Relaxed structures: WSi2

The outermost plane of Si on both faces of a (001) film of WSi2 was replaced by Ge or As. The film has 6 atoms in its cell. They relaxed, at the in-plane lattice that an earlier step gave it.

A (001) film of WSi2, about 8 Å thick, relaxed in PBEsol:
6
Lattice="3.202 0 0 0 3.202 0 0 0 19.4984" pbc="T T F"
Si 0 0 6.572
W 1.601 1.601 7.831
Si 0 0 9.116
Si 1.601 1.601 10.382
W 0 0 11.667
Si 1.601 1.601 12.926

A (001) film of WSi2, about 8 Å thick, with Ge for the outermost Si, relaxed in PBEsol:
6
Lattice="3.202 0 0 0 3.202 0 0 0 19.3548" pbc="T T F"
Ge 0 0 6.31
W 1.601 1.601 7.78
Si 0 0 9.01
Si 1.601 1.601 10.345
W 0 0 11.575
Ge 1.601 1.601 13.045

A (001) film of WSi2, about 8 Å thick, with As for the outermost Si, relaxed in PBEsol:
6
Lattice="3.202 0 0 0 3.202 0 0 0 19.3548" pbc="T T F"
As 0 0 6.265
W 1.601 1.601 7.751
Si 0 0 9.022
Si 1.601 1.601 10.333
W 0 0 11.603
As 1.601 1.601 13.09
